Computed properties of Co2PtNi (R3m)

The starting structure is that of Co (Fm-3m), with 1/4 of the Co replaced by Pt and 1/4 of the Co replaced by Ni in one ordered arrangement.

Method
We optimised the atoms and lattice with plane-wave PBEsol in VASP, keeping the symmetry. For comparison we relaxed it with the machine-learned potential MACE-MPA-0.

Computing times, on virtual CPUs of a shared server
Method | k-points | One run
PBEsol (VASP) | 15×15×15 | 2.6 min on 8 CPUs
MACE-MPA-0 | n/a | under 1 s on 1 CPU
One run is the wall time to compute the 4-atom cell from scratch, at fixed geometry with those k-points, plus any analysis of its bands, orbitals and charges, which differs between methods.

The density of states is a broadened average over interpolated bands, and can be 20% or more from the value at the Fermi level itself. The Fermi velocity is from interpolated bands, which at times puts it 10 to 20% too low. Bulk Co2PtNi was computed with parallel spins. At its relaxed geometry under PBEsol, one antiparallel start ends about 175 meV per magnetic atom higher, and no other order was tried.

Structure
The crystal is trigonal (R3m). Its primitive cell in JSON:
{"lattice_angstrom": [[1.2927, 2.239, 0.0], [-1.2927, 2.239, 0.0], [0.0, -1.4927, 8.2021]], "species": ["Co", "Co", "Ni", "Pt"], "fractional": [[0.9942, 0.9942, 0.9827], [0.2507, 0.2507, 0.752], [0.5054, 0.5054, 0.516], [0.7497, 0.7497, 0.2492]]}

Properties
Property | PBEsol | MACE-MPA-0
Formation energy (eV/atom) | 0.036 | 0.016
Spin moment per atom (μB) | 1.06 | n/a
Volume per atom (Å³) | 11.87 | 12.53
Bulk modulus (GPa) | n/a | 209
Density of states at E_F (states/eV per atom) | 1.06 | n/a
Mean Fermi velocity (10⁵ m/s) | 3.2 | n/a

It has no band gap in PBEsol, and the states at the Fermi level are mainly Co d and Ni d.

Stability
At 0 K, MACE-MPA-0 finds no imaginary vibration in a supercell of 64 atoms. In PBEsol it is unstable against its elements.